WNbCrN3 (Imm2)

WNbCrN3 was derived from TaNbVN3 (Imm2; itself made from NbN by substitution) by replacing V by Cr, then replacing Ta by W.

Structure relaxed by PBEsol in the program VASP. Also run on that structure: MS2 (VASP). Relaxed separately: the machine-learned potential SevenNet-0.

Computing times, on virtual CPUs of a shared server
Method | k-points | One run
PBEsol (VASP) | 13×13×13 | 3.4 min on 6 CPUs
MS2 (VASP) | 13×13×13 | 5.5 min on 8 CPUs
SevenNet-0 | n/a | under 1 s on 1 CPU
One run is the wall time to compute the 6-atom cell from scratch, at fixed geometry with those k-points, plus any analysis of its bands, orbitals and charges, which differs between methods.

A machine-learned potential finds that this structure, once disturbed, distorts and gains at least 44 meV per atom. The density of states is a broadened average over interpolated bands, and can be 20% or more from the value at the Fermi level itself. Bulk WNbCrN3 was computed with parallel spins. At its relaxed geometry under PBEsol, one antiparallel start ends about 80 meV per magnetic atom higher, and no other order was tried.

{"space_group": "Imm2 (No. 44)", "abc_angstrom": [2.993, 4.225, 9.236], "angles": [90, 90, 90], "sites": [["N", "2a", 0, 0, 0.9783], ["N", "2a", 0, 0, 0.3394], ["N", "2a", 0, 0, 0.6823], ["Cr", "2b", 0, 0.5, 0.3321], ["Nb", "2b", 0.5, 0, 0.1557], ["W", "2b", 0, 0.5, 0.0122]]}

Method | Formation energy (eV/atom) | Spin moment per atom (μB) | Volume per atom (Å³) | Density of states at E_F (states/eV per atom)
PBEsol | −0.641 | 0.46 | 9.73 | 0.42
SevenNet-0 | −0.467 | n/a | 10.28 | n/a
MS2 | n/a | 0.46 | n/a | 0.35

It has no band gap in PBEsol, and the states at the Fermi level are mainly Cr d, W d and Nb d.

At 0 K, SevenNet-0 finds it unstable, with imaginary vibration at the zone centre (down to 78i cm⁻¹).